Computed properties of SrRuO3 (C2/m)

The starting structure is that of BaRuO3 (C2/m), with Ba replaced by Sr.

How was it computed?
Structure relaxed by PBE in the program VASP. Relaxed separately: the machine-learned potential MACE-MPA-0.

Computing times, on virtual CPUs of a shared server
Method | k-points | One run
PBE (VASP) | 7×7×5 | 2.5 min on 8 CPUs
MACE-MPA-0 | n/a | 1 s on 1 CPU
One run is the wall time to compute the 15-atom cell from scratch, at fixed geometry with those k-points, plus any analysis of its bands, orbitals and charges, which differs between methods.

A machine-learned potential finds that this structure, once disturbed, distorts and gains at least 20 meV per atom. The relaxed crystal lies within 0.1 Å of the higher symmetry R-3m. In a test of crystals so near a higher symmetry, about one in twenty had stopped over 1 meV per atom short of its minimum. The density of states is a broadened average over interpolated bands, and can be 20% or more from the value at the Fermi level itself. The k-mesh alone can make changes of about 3% in the density of states, so its trend here is hardly resolved.

What does the calculation predict?
Formation energy (eV/atom): PBE gives −1.788, MACE-MPA-0 gives −1.892
Volume per atom (Å³): PBE gives 13.14, MACE-MPA-0 gives 13.24
Bulk modulus (GPa): MACE-MPA-0 gives 115
Density of states within 0.4 eV of E_F (states/eV per atom): PBE gives 0.62

It has no band gap in PBE, and the states at the Fermi level are mainly Ru d and O p.

What has been measured?
A sample of this composition has been made, with a cell that fits Pnma (Kunkemöller et al., 2016).

What is known of its stability?
At 0 K, MACE-MPA-0 finds it unstable, with imaginary vibration at the zone centre (down to 143i cm⁻¹).

Where are the atoms?
The crystal is monoclinic (C2/m). Its primitive cell in POSCAR format:
SrRuO3
1.0
-2.8058 -1.9686 4.4434
2.8058 -1.9686 4.4434
0 7.9025 0.0074
O Sr Ru
9 3 3
Direct
0.7194 0.7194 0.6729
0.721 0.2361 0.6757
0.2361 0.721 0.6757
0.2806 0.2806 0.3271
0.279 0.7639 0.3243
0.7639 0.279 0.3243
0 0.5 0
0.5 0 0
0.5 0.5 0
0.7818 0.7818 0.3452
0.2182 0.2182 0.6548
0 0 0
0.6168 0.6168 0.8491
0.3832 0.3832 0.1509
0.5 0.5 0.5